Relaxed structures: In5AlAs3Sb3

In In5AlAs3Sb3, one As atom in 12 (next to 6 In) was replaced by S, Se or Sn. All runs used one cell of 48 atoms, in which the atoms and the lattice relaxed.

In5AlAs3Sb3 (Amm2), relaxed in PBEsol:
{"group": "Amm2", "cell": {"a": 17.382, "b": 5.723, "c": 5.897}, "sites": [["Al", "2b", 0.5, 0, 0.8605], ["As", "2a", 0, 0, 0.5625], ["As", "4c", 0.1699, 0, 0.9586], ["In", "2a", 0, 0, 0.0584], ["In", "4c", 0.1567, 0, 0.4651], ["In", "4c", 0.3492, 0, 0.5856], ["Sb", "2b", 0.5, 0, 0.3407], ["Sb", "4c", 0.3198, 0, 0.0796]]}

In5AlAs3Sb3 (Amm2), relaxed in r2SCAN (doubtful: this method may have relaxed the cell to another structure than the given one):
{"group": "Amm2", "cell": {"a": 17.891, "b": 5.846, "c": 5.87}, "sites": [["Al", "2b", 0.5, 0, 0.9502], ["As", "2a", 0, 0, 0.5038], ["As", "4c", 0.1701, 0, 0.0011], ["In", "2a", 0, 0, 0.004], ["In", "4c", 0.1549, 0, 0.4995], ["In", "4c", 0.3369, 0, 0.5246], ["Sb", "2b", 0.5, 0, 0.4459], ["Sb", "4c", 0.3213, 0, 0.0228]]}

S substituting for As (next to 6 In) in In5AlAs3Sb3 (Amm2), 1 in 12, relaxed in PBEsol:
{"group": "Amm2", "cell": {"a": 17.448, "b": 11.407, "c": 11.789}, "sites": [["Al", "2b", 0.5, 0, 0.0753], ["Al", "2b", 0.5, 0, 0.5789], ["Al", "4e", 0.5, 0.25, 0.3271], ["As", "2a", 0, 0, 0.7264], ["As", "4c", 0.1687, 0, 0.0134], ["As", "4c", 0.1689, 0, 0.512], ["As", "4d", 0, 0.2496, 0.9797], ["As", "8f", 0.1683, 0.2491, 0.264], ["In", "2a", 0, 0, 0.481], ["In", "2a", 0, 0, 0.971], ["In", "4c", 0.1565, 0, 0.2595], ["In", "4c", 0.1574, 0, 0.7608], ["In", "4c", 0.3502, 0, 0.7063], ["In", "4c", 0.3543, 0, 0.2061], ["In", "4d", 0, 0.2498, 0.728], ["In", "8f", 0.1584, 0.25, 0.0114], ["In", "8f", 0.3526, 0.25, 0.9556], ["S", "2a", 0, 0, 0.2353], ["Sb", "2b", 0.5, 0, 0.3409], ["Sb", "2b", 0.5, 0, 0.8379], ["Sb", "4c", 0.3194, 0, 0.4578], ["Sb", "4c", 0.3195, 0, 0.9589], ["Sb", "4e", 0.5, 0.2499, 0.5894], ["Sb", "8f", 0.3186, 0.2486, 0.2078]]}

S substituting for As (next to 6 In) in In5AlAs3Sb3 (Amm2), 1 in 12, relaxed in r2SCAN (doubtful: the cells may differ in a second way, such as a distortion that only some of them made, so their differences needn't come from the stated change):
{"group": "Amm2", "cell": {"a": 18.158, "b": 11.462, "c": 11.721}, "sites": [["Al", "2b", 0.5, 0, 0.1064], ["Al", "2b", 0.5, 0, 0.6087], ["Al", "4e", 0.5, 0.25, 0.8577], ["As", "2a", 0, 0, 0.7275], ["As", "4c", 0.1677, 0, 0.4805], ["As", "4c", 0.1679, 0, 0.9842], ["As", "4d", 0, 0.2497, 0.9773], ["As", "8f", 0.1675, 0.2494, 0.2322], ["In", "2a", 0, 0, 0.4837], ["In", "2a", 0, 0, 0.9725], ["In", "4c", 0.1523, 0, 0.2327], ["In", "4c", 0.1535, 0, 0.7329], ["In", "4c", 0.3548, 0, 0.7235], ["In", "4c", 0.3576, 0, 0.2235], ["In", "4d", 0, 0.2487, 0.7276], ["In", "8f", 0.1537, 0.25, 0.9825], ["In", "8f", 0.3563, 0.25, 0.4732], ["S", "2a", 0, 0, 0.2267], ["Sb", "2b", 0.5, 0, 0.3656], ["Sb", "2b", 0.5, 0, 0.8639], ["Sb", "4c", 0.3154, 0, 0.4727], ["Sb", "4c", 0.3157, 0, 0.9737], ["Sb", "4e", 0.5, 0.2499, 0.6148], ["Sb", "8f", 0.3152, 0.2487, 0.2229]]}

Se substituting for As (next to 6 In) in In5AlAs3Sb3 (Amm2), 1 in 12, relaxed in PBEsol:
{"group": "Amm2", "cell": {"a": 17.416, "b": 11.413, "c": 11.829}, "sites": [["Al", "2b", 0.5, 0, 0.0732], ["Al", "2b", 0.5, 0, 0.5758], ["Al", "4e", 0.5, 0.25, 0.824], ["As", "2a", 0, 0, 0.7263], ["As", "4c", 0.1691, 0, 0.0169], ["As", "4c", 0.1695, 0, 0.517], ["As", "4d", 0, 0.2499, 0.9782], ["As", "8f", 0.1693, 0.2497, 0.268], ["In", "2a", 0, 0, 0.4829], ["In", "2a", 0, 0, 0.9701], ["In", "4c", 0.1583, 0, 0.7638], ["In", "4c", 0.163, 0, 0.2636], ["In", "4c", 0.3514, 0, 0.7041], ["In", "4c", 0.3543, 0, 0.2032], ["In", "4d", 0, 0.2465, 0.7276], ["In", "8f", 0.1583, 0.2499, 0.0146], ["In", "8f", 0.3522, 0.2499, 0.954], ["Sb", "2b", 0.5, 0, 0.3394], ["Sb", "2b", 0.5, 0, 0.8371], ["Sb", "4c", 0.3185, 0, 0.9559], ["Sb", "4c", 0.3194, 0, 0.456], ["Sb", "4e", 0.5, 0.2499, 0.5873], ["Sb", "8f", 0.3189, 0.2494, 0.2061], ["Se", "2a", 0, 0, 0.2299]]}

Se substituting for As (next to 6 In) in In5AlAs3Sb3 (Amm2), 1 in 12, relaxed in r2SCAN (doubtful: the cells may differ in a second way, such as a distortion that only some of them made, so their differences needn't come from the stated change):
{"group": "Amm2", "cell": {"a": 18.19, "b": 11.483, "c": 11.73}, "sites": [["Al", "2b", 0.5, 0, 0.1071], ["Al", "2b", 0.5, 0, 0.6078], ["Al", "4e", 0.5, 0.25, 0.8576], ["As", "2a", 0, 0, 0.7271], ["As", "4c", 0.1686, 0, 0.482], ["As", "4c", 0.1687, 0, 0.9828], ["As", "4d", 0, 0.2497, 0.9773], ["As", "8f", 0.1685, 0.2497, 0.7322], ["In", "2a", 0, 0, 0.4839], ["In", "2a", 0, 0, 0.9709], ["In", "4c", 0.154, 0, 0.733], ["In", "4c", 0.1588, 0, 0.233], ["In", "4c", 0.356, 0, 0.7237], ["In", "4c", 0.357, 0, 0.2235], ["In", "4d", 0, 0.2458, 0.7275], ["In", "8f", 0.1537, 0.25, 0.9828], ["In", "8f", 0.3565, 0.25, 0.9732], ["Sb", "2b", 0.5, 0, 0.3648], ["Sb", "2b", 0.5, 0, 0.864], ["Sb", "4c", 0.316, 0, 0.9731], ["Sb", "4c", 0.3161, 0, 0.4734], ["Sb", "4e", 0.5, 0.25, 0.6146], ["Sb", "8f", 0.3158, 0.2498, 0.2228], ["Se", "2a", 0, 0, 0.2271]]}

Sn substituting for As (next to 6 In) in In5AlAs3Sb3 (Amm2), 1 in 12, relaxed in PBEsol:
{"group": "Amm2", "cell": {"a": 17.356, "b": 11.493, "c": 11.848}, "sites": [["Al", "2b", 0.5, 0, 0.0663], ["Al", "2b", 0.5, 0, 0.5628], ["Al", "4e", 0.5, 0.2497, 0.8112], ["As", "2a", 0, 0, 0.7231], ["As", "4c", 0.1688, 0, 0.0241], ["As", "4c", 0.1718, 0, 0.5257], ["As", "4d", 0, 0.2473, 0.4705], ["As", "8f", 0.1723, 0.2493, 0.7724], ["In", "2a", 0, 0, 0.4768], ["In", "2a", 0, 0, 0.9611], ["In", "4c", 0.1599, 0, 0.7711], ["In", "4c", 0.1635, 0, 0.2753], ["In", "4c", 0.3473, 0, 0.2042], ["In", "4c", 0.3518, 0, 0.7052], ["In", "4d", 0, 0.2428, 0.7233], ["In", "8f", 0.1569, 0.25, 0.0204], ["In", "8f", 0.346, 0.2495, 0.9585], ["Sb", "2b", 0.5, 0, 0.3228], ["Sb", "2b", 0.5, 0, 0.8271], ["Sb", "4c", 0.3184, 0, 0.9575], ["Sb", "4c", 0.321, 0, 0.4596], ["Sb", "4e", 0.5, 0.2499, 0.0695], ["Sb", "8f", 0.3225, 0.2486, 0.7117], ["Sn", "2a", 0, 0, 0.2129]]}

Sn substituting for As (next to 6 In) in In5AlAs3Sb3 (Amm2), 1 in 12, relaxed in r2SCAN (doubtful: this method may have relaxed the cell to another structure than the given one):
{"group": "Amm2", "cell": {"a": 17.957, "b": 11.713, "c": 11.781}, "sites": [["Al", "2b", 0.5, 0, 0.0282], ["Al", "2b", 0.5, 0, 0.5276], ["Al", "4e", 0.5, 0.2499, 0.7776], ["As", "2a", 0, 0, 0.7453], ["As", "4c", 0.1715, 0, 0.0025], ["As", "4c", 0.1721, 0, 0.5008], ["As", "4d", 0, 0.2476, 0.4928], ["As", "8f", 0.1718, 0.2499, 0.2517], ["In", "2a", 0, 0, 0.5004], ["In", "2a", 0, 0, 0.9841], ["In", "4c", 0.1572, 0, 0.7517], ["In", "4c", 0.1607, 0, 0.2534], ["In", "4c", 0.3365, 0, 0.2369], ["In", "4c", 0.3396, 0, 0.7366], ["In", "4d", 0, 0.2421, 0.743], ["In", "8f", 0.1554, 0.2499, 0.0019], ["In", "8f", 0.3374, 0.2499, 0.987], ["Sb", "2b", 0.5, 0, 0.2784], ["Sb", "2b", 0.5, 0, 0.7822], ["Sb", "4c", 0.3212, 0, 0.9863], ["Sb", "4c", 0.3228, 0, 0.489], ["Sb", "4e", 0.5, 0.2496, 0.5297], ["Sb", "8f", 0.322, 0.2487, 0.738], ["Sn", "2a", 0, 0, 0.2387]]}
